Crystal record: C8H7NTe2 (P21)

C8H7NTe2 was derived from C8H7NO2 (P21) by replacing O by Te.

The geometry is from HSE06+D3 (VASP, 520 eV cutoff) under symmetry constraints. Values from r2SCAN+D3(BJ) (our DFT code) and r2SCAN+D4 (our DFT code) follow a separate relaxation.

Computing times, on virtual CPUs of a shared AMD EPYC server
Method | k-points | One run
HSE06+D3 (VASP) | 3×2×1 | not given
r2SCAN+D3(BJ) (our DFT code) | 8×5×3 | 4.9 min on 2 CPUs
r2SCAN+D4 (our DFT code) | 8×5×3 | 97 s on 2 CPUs
HISS (our DFT code) | 4×3×2 | 77 s on 6 CPUs
One run is the wall time to compute the 36-atom cell from scratch, at fixed geometry with those k-points, plus any analysis of its bands, orbitals and charges, which differs between methods. Semilocal runs correct the energies, forces and stresses of HSE06+D3 (VASP) and HISS (our DFT code) for a coarse k-mesh, and a single run's time leaves them out.

An atom moved by 1.4 Å as the cell relaxed, so its bonds may not be those that it was built with. The cell's proportions changed by 55% as it relaxed. Spin-orbit coupling is left out of the properties listed below, though the crystal holds Te. The formation energy's elemental references include diamond-cubic C. HSE06+D3 (VASP): In tests on layered crystals, this functional mostly had a layer's own lattice within 1%, but put the layers 2 to 3% too far apart. The HSE06+D3 k-mesh is coarse, which can put its gap about 0.1 eV off.

The crystal is monoclinic, P21 (No. 4), with a = 4.155 Å, b = 7.522 Å, c = 15.758 Å, β = 90.3°. Its sites are H 2a (0.009, 0.372, 0.5910), 2a (0.200, 0.151, 0.9452), 2a (0.472, 0.431, 0.2548), 2a (0.169, 0.599, 0.3605), 2a (0.283, 0.074, 0.2101), 2a (0.578, 0.904, 0.1051), 2a (0.935, 0.163, 0.2854); C 2a (0.285, 0.065, 0.8943), 2a (0.544, 0.654, 0.1708), 2a (0.426, 0.571, 0.2445), 2a (0.257, 0.666, 0.3040), 2a (0.196, 0.847, 0.2915), 2a (0.315, 0.933, 0.2196), 2a (0.485, 0.838, 0.1608), 2a (0.094, 0.601, 0.6528); N 2a (0.023, 0.938, 0.3533); Te 2a (0.807, 0.308, 0.0923), 2a (0.674, 0.242, 0.4362).

Method | Band gap (eV) | Formation energy (eV/atom) | Volume per atom (Å³)
HSE06+D3 | 1.16 | n/a | 13.68
r2SCAN+D3(BJ) | 0.60 | 0.114 | 13.05
r2SCAN+D4 | 0.62 | 0.116 | 13.20

In HSE06+D3 the gap is indirect.

In r2SCAN+D3(BJ) it is unstable against its elements.